Relaxed structures: HgZn3S3Se

One point defect at a time was put into HgZn3S3Se: Hg-on-S antisite (site 3 of 3); Se vacancy; Zn-on-Hg antisite. The perfect cell has 32 atoms. Its lattice was held, and the atoms relaxed.

HgZn3S3Se (R3m), relaxed in HSE06:
{"group": "R3m", "cell": {"a": 3.966, "c": 39.053}, "sites": [["Hg", "3a", 0, 0, 0.9993], ["S", "3a", 0, 0, 0.3057], ["S", "3a", 0, 0, 0.5608], ["S", "3a", 0, 0, 0.8154], ["Se", "3a", 0, 0, 0.0666], ["Zn", "3a", 0, 0, 0.2459], ["Zn", "3a", 0, 0, 0.5008], ["Zn", "3a", 0, 0, 0.7555]]}

HgZn3S3Se (R3m), relaxed in PBEsol:
{"group": "R3m", "cell": {"a": 3.915, "c": 38.703}, "sites": [["Hg", "3a", 0, 0, 0.9996], ["S", "3a", 0, 0, 0.3051], ["S", "3a", 0, 0, 0.5606], ["S", "3a", 0, 0, 0.8156], ["Se", "3a", 0, 0, 0.0668], ["Zn", "3a", 0, 0, 0.2456], ["Zn", "3a", 0, 0, 0.5008], ["Zn", "3a", 0, 0, 0.7559]]}

HgZn3S3Se (R3m), relaxed in r2SCAN:
{"group": "R3m", "cell": {"a": 3.939, "c": 39.004}, "sites": [["Hg", "3a", 0, 0, 0.0002], ["S", "3a", 0, 0, 0.1845], ["S", "3a", 0, 0, 0.4395], ["S", "3a", 0, 0, 0.6951], ["Se", "3a", 0, 0, 0.933], ["Zn", "3a", 0, 0, 0.2441], ["Zn", "3a", 0, 0, 0.4992], ["Zn", "3a", 0, 0, 0.7544]]}

A neutral Hg-on-S antisite (site 3 of 3) in HgZn3S3Se (R3m), 32-atom cell, relaxed in HSE06:
{"group": "R3m", "cell": {"a": 7.932, "c": 39.053}, "sites": [["Hg", "3a", 0, 0, 0.2035], ["Hg", "3a", 0, 0, 0.5025], ["Hg", "9b", 0.0006, 0.5003, 0.4972], ["S", "3a", 0, 0, 0.6841], ["S", "3a", 0, 0, 0.9392], ["S", "9b", 0.1672, 0.3344, 0.017], ["S", "9b", 0.1699, 0.3397, 0.5268], ["S", "9b", 0.1705, 0.341, 0.2737], ["Se", "3a", 0, 0, 0.434], ["Se", "9b", 0.1669, 0.3337, 0.7638], ["Zn", "3a", 0, 0, 0.2676], ["Zn", "3a", 0, 0, 0.7435], ["Zn", "3a", 0, 0, 0.9992], ["Zn", "9b", 0.1685, 0.337, 0.5867], ["Zn", "9b", 0.1687, 0.3373, 0.3334], ["Zn", "9b", 0.1691, 0.3383, 0.0768]]}

A neutral Hg-on-S antisite (site 3 of 3) in HgZn3S3Se (R3m), 32-atom cell, relaxed in PBEsol:
{"group": "R3m", "cell": {"a": 7.831, "c": 38.703}, "sites": [["Hg", "3a", 0, 0, 0.2037], ["Hg", "3a", 0, 0, 0.5032], ["Hg", "9b", 0.1672, 0.3345, 0.8302], ["S", "3a", 0, 0, 0.6837], ["S", "3a", 0, 0, 0.9396], ["S", "9b", 0.1673, 0.3346, 0.0169], ["S", "9b", 0.1704, 0.3408, 0.2736], ["S", "9b", 0.1709, 0.3418, 0.5274], ["Se", "3a", 0, 0, 0.4343], ["Se", "9b", 0.1671, 0.3343, 0.7635], ["Zn", "3a", 0, 0, 0.2677], ["Zn", "3a", 0, 0, 0.7432], ["Zn", "3a", 0, 0, 0.9995], ["Zn", "9b", 0.1682, 0.3365, 0.3333], ["Zn", "9b", 0.1687, 0.3375, 0.587], ["Zn", "9b", 0.1699, 0.3398, 0.0765]]}

A neutral Hg-on-S antisite (site 3 of 3) in HgZn3S3Se (R3m), 32-atom cell, relaxed in r2SCAN:
{"group": "R3m", "cell": {"a": 7.878, "c": 39.004}, "sites": [["Hg", "3a", 0, 0, 0.4963], ["Hg", "3a", 0, 0, 0.7956], ["Hg", "9b", 0.0056, 0.5028, 0.5036], ["S", "3a", 0, 0, 0.0603], ["S", "3a", 0, 0, 0.316], ["S", "9b", 0.0016, 0.5008, 0.3164], ["S", "9b", 0.008, 0.504, 0.0593], ["S", "9b", 0.01, 0.505, 0.8058], ["Se", "3a", 0, 0, 0.5657], ["Se", "9b", 0.0009, 0.5005, 0.5704], ["Zn", "3a", 0, 0, 0.0006], ["Zn", "3a", 0, 0, 0.2568], ["Zn", "3a", 0, 0, 0.7323], ["Zn", "9b", 0.0039, 0.502, 0.7463], ["Zn", "9b", 0.0039, 0.502, 0.9999], ["Zn", "9b", 0.0071, 0.5035, 0.257]]}

A neutral Se vacancy in HgZn3S3Se (R3m), 32-atom cell, relaxed in HSE06:
{"group": "R3m", "cell": {"a": 7.932, "c": 39.053}, "sites": [["Hg", "3a", 0, 0, 0.4554], ["Hg", "9b", 0.0267, 0.5133, 0.5146], ["S", "3a", 0, 0, 0.1958], ["S", "3a", 0, 0, 0.6852], ["S", "3a", 0, 0, 0.9373], ["S", "9b", 0.0462, 0.5231, 0.1922], ["S", "9b", 0.1668, 0.3336, 0.2734], ["S", "9b", 0.1669, 0.3337, 0.0189], ["Se", "9b", 0.0061, 0.503, 0.4373], ["Zn", "3a", 0, 0, 0.2547], ["Zn", "3a", 0, 0, 0.7447], ["Zn", "3a", 0, 0, 0.9971], ["Zn", "9b", 0.0077, 0.5039, 0.252], ["Zn", "9b", 0.0455, 0.5227, 0.7442], ["Zn", "9b", 0.1682, 0.3363, 0.3329]]}

A neutral Se vacancy in HgZn3S3Se (R3m), 32-atom cell, relaxed in PBEsol:
{"group": "R3m", "cell": {"a": 7.831, "c": 38.703}, "sites": [["Hg", "3a", 0, 0, 0.4522], ["Hg", "9b", 0.0296, 0.5148, 0.5148], ["S", "3a", 0, 0, 0.196], ["S", "3a", 0, 0, 0.6853], ["S", "3a", 0, 0, 0.9371], ["S", "9b", 0.0543, 0.5271, 0.1919], ["S", "9b", 0.1669, 0.3337, 0.2734], ["S", "9b", 0.1669, 0.3338, 0.019], ["Se", "9b", 0.0072, 0.5036, 0.4381], ["Zn", "3a", 0, 0, 0.2548], ["Zn", "3a", 0, 0, 0.7447], ["Zn", "3a", 0, 0, 0.9973], ["Zn", "9b", 0.0078, 0.5039, 0.2518], ["Zn", "9b", 0.0442, 0.5221, 0.7445], ["Zn", "9b", 0.1681, 0.3362, 0.333]]}

A neutral Se vacancy in HgZn3S3Se (R3m), 32-atom cell, relaxed in r2SCAN:
{"group": "R3m", "cell": {"a": 7.878, "c": 39.004}, "sites": [["Hg", "3a", 0, 0, 0.5496], ["Hg", "9b", 0.1822, 0.3645, 0.8176], ["S", "3a", 0, 0, 0.0628], ["S", "3a", 0, 0, 0.3147], ["S", "3a", 0, 0, 0.8037], ["S", "9b", 0.0002, 0.5001, 0.0597], ["S", "9b", 0.0003, 0.5001, 0.3145], ["S", "9b", 0.193, 0.386, 0.1409], ["Se", "9b", 0.1698, 0.3396, 0.896], ["Zn", "3a", 0, 0, 0.003], ["Zn", "3a", 0, 0, 0.2554], ["Zn", "3a", 0, 0, 0.7452], ["Zn", "9b", 0.0033, 0.5016, 0.0003], ["Zn", "9b", 0.171, 0.3421, 0.0812], ["Zn", "9b", 0.19, 0.3799, 0.5894]]}

A neutral Zn-on-Hg antisite in HgZn3S3Se (R3m), 32-atom cell, relaxed in HSE06:
{"group": "R3m", "cell": {"a": 7.932, "c": 39.053}, "sites": [["Hg", "9b", 0.0014, 0.5007, 0.0006], ["S", "3a", 0, 0, 0.1844], ["S", "3a", 0, 0, 0.4381], ["S", "3a", 0, 0, 0.6942], ["S", "9b", 0.0163, 0.5082, 0.6925], ["S", "9b", 0.1668, 0.3336, 0.7722], ["S", "9b", 0.1673, 0.3345, 0.5184], ["Se", "3a", 0, 0, 0.9384], ["Se", "9b", 0.0001, 0.5001, 0.9333], ["Zn", "3a", 0, 0, 0.0038], ["Zn", "3a", 0, 0, 0.2444], ["Zn", "3a", 0, 0, 0.4991], ["Zn", "3a", 0, 0, 0.754], ["Zn", "9b", 0.0003, 0.5002, 0.4992], ["Zn", "9b", 0.0018, 0.5009, 0.7529], ["Zn", "9b", 0.1699, 0.3398, 0.5788]]}

A neutral Zn-on-Hg antisite in HgZn3S3Se (R3m), 32-atom cell, relaxed in PBEsol:
{"group": "R3m", "cell": {"a": 7.831, "c": 38.703}, "sites": [["Hg", "9b", 0.0017, 0.5009, 0.0004], ["S", "3a", 0, 0, 0.1842], ["S", "3a", 0, 0, 0.4383], ["S", "3a", 0, 0, 0.6947], ["S", "9b", 0.0173, 0.5086, 0.6929], ["S", "9b", 0.1668, 0.3336, 0.7723], ["S", "9b", 0.1673, 0.3347, 0.5183], ["Se", "3a", 0, 0, 0.9387], ["Se", "9b", 0, 0.5, 0.9329], ["Zn", "3a", 0, 0, 0.004], ["Zn", "3a", 0, 0, 0.244], ["Zn", "3a", 0, 0, 0.4992], ["Zn", "3a", 0, 0, 0.7542], ["Zn", "9b", 0.0004, 0.5002, 0.4991], ["Zn", "9b", 0.0018, 0.5009, 0.7531], ["Zn", "9b", 0.1704, 0.3408, 0.5786]]}

A neutral Zn-on-Hg antisite in HgZn3S3Se (R3m), 32-atom cell, relaxed in r2SCAN:
{"group": "R3m", "cell": {"a": 7.878, "c": 39.004}, "sites": [["Hg", "9b", 0.1673, 0.3347, 0.3333], ["S", "3a", 0, 0, 0.3051], ["S", "3a", 0, 0, 0.5616], ["S", "3a", 0, 0, 0.8158], ["S", "9b", 0.0003, 0.5001, 0.5609], ["S", "9b", 0.0015, 0.5007, 0.8149], ["S", "9b", 0.1753, 0.3507, 0.6403], ["Se", "3a", 0, 0, 0.0612], ["Se", "9b", 0.1667, 0.3334, 0.4006], ["Zn", "3a", 0, 0, 0.2457], ["Zn", "3a", 0, 0, 0.5008], ["Zn", "3a", 0, 0, 0.7561], ["Zn", "3a", 0, 0, 0.9956], ["Zn", "9b", 0.008, 0.504, 0.7548], ["Zn", "9b", 0.1669, 0.3337, 0.8342], ["Zn", "9b", 0.1676, 0.3351, 0.5802]]}
